Relaxed structures: TmZrSb

A uniaxial stress strained TmZrSb along [110]. Positive strain is tensile. Indices refer to the conventional cell of the ordered crystal (I4/mmm). The atoms and the rest of the lattice relaxed, so that the only stress is the imposed one.

TmZrSb (I4/mmm), spin-polarized, relaxed in PBEsol:
{"group": "I4/mmm", "cell": {"a": 4.271, "c": 16.306}, "sites": [["Sb", "4e", 0, 0, 0.1328], ["Tm", "4e", 0, 0, 0.3266], ["Zr", "4c", 0, 0.5, 0]]}

TmZrSb (I4/mmm), +2.4% uniaxial strain along [110], spin-polarized, relaxed in PBEsol:
{"group": "Fmmm", "cell": {"a": 6.042, "b": 6.185, "c": 16.188}, "sites": [["Sb", "8i", 0, 0, 0.1326], ["Tm", "8i", 0, 0, 0.3278], ["Zr", "8e", 0.25, 0.25, 0]]}

TmZrSb (I4/mmm), +3.6% uniaxial strain along [110], spin-polarized, relaxed in PBEsol:
{"group": "Fmmm", "cell": {"a": 6.044, "b": 6.257, "c": 16.126}, "sites": [["Sb", "8i", 0, 0, 0.1325], ["Tm", "8i", 0, 0, 0.3284], ["Zr", "8e", 0.25, 0.25, 0]]}

TmZrSb (I4/mmm), +3.6% uniaxial strain along [110], other dimensions held, spin-polarized, relaxed in PBEsol:
{"group": "Fmmm", "cell": {"a": 6.04, "b": 6.257, "c": 16.306}, "sites": [["Sb", "8i", 0, 0, 0.1319], ["Tm", "8i", 0, 0, 0.328], ["Zr", "8e", 0.25, 0.25, 0]]}
